Crystal record: Ta4V4FeCo3 (P422)

This crystal was modelled from Ta2Co (I4/mcm) by making a 2 + 2 superlattice of Ta and Nb (001) planes, then replacing Nb by V, then replacing 25% of the Co by Fe in an ordered pattern.

r2SCAN: meta-GGA DFT (our DFT code), gave the structure
HSE06: hybrid DFT (our DFT code), relaxed for itself
PBEsol: plane-wave DFT (our DFT code), relaxed for itself
MACE-MPA-0: machine-learned potential, relaxed for itself

Computing times, on virtual CPUs of a shared Intel Xeon server
Method | k-points | One run
r2SCAN (our DFT code) | 5×5×3 | 3.7 min on 1 CPU
r2SCAN (VASP) | 5×5×3 | not given
PBEsol (our DFT code) | 5×5×3 | 2.4 min on 1 CPU
r2SCAN+rVV10 (our DFT code) | 5×5×3 | 84 s on 2 CPUs
HSE06 (our DFT code) | 5×5×3 | 2.7 min on 12 CPUs
HSE12 (our DFT code) | 5×5×3 | 2.8 min on 16 CPUs
MACE-MPA-0 | n/a | under 1 s on 1 CPU
One run is the wall time to compute the 24-atom cell from scratch, at fixed geometry with those k-points, plus any analysis of its bands, orbitals and charges, which differs between methods.

The properties listed below are for a state with no moment on Co or Fe. HSE06 tends to make a metal's bands too wide and its moments too large, so a GGA is often nearer to measurement. The density of states is a broadened average over interpolated bands, and can be 20% or more from the value at the Fermi level itself.

data_Ta4V4FeCo3
_symmetry_space_group_name_H-M 'P422'
_symmetry_Int_Tables_number 89
_cell_length_a 5.878
_cell_length_b 5.878
_cell_length_c 9.704
_cell_angle_alpha 90
_cell_angle_beta 90
_cell_angle_gamma 90
loop_
_atom_site_label
_atom_site_fract_x
_atom_site_fract_y
_atom_site_fract_z
Fe1 0.5 0.5 0
Co1 0.5 0.5 0.5
Co2 0 0 0.2373
Co3 0 0 0
Fe2 0 0 0.5
Co4 0.5 0.5 0.2393
V1 0.3456 0.1559 0.114
Ta1 0.1648 0.3334 0.3648

Method | Formation energy (eV/atom) | Volume per atom (Å³) | Bulk modulus (GPa) | Density of states within 0.4 eV of E_F (states/eV per atom)
r2SCAN | −0.017 | 13.97 | n/a | 1.08
HSE06 | 0.171 | 13.83 | n/a | 0.70
PBEsol | −0.131 | 13.76 | n/a | 1.16
MACE-MPA-0 | −0.116 | 14.13 | 185 | n/a

It has no band gap in r2SCAN. It has none in HSE06 either.

At 0 K, MACE-MPA-0 finds no imaginary vibration at the zone centre.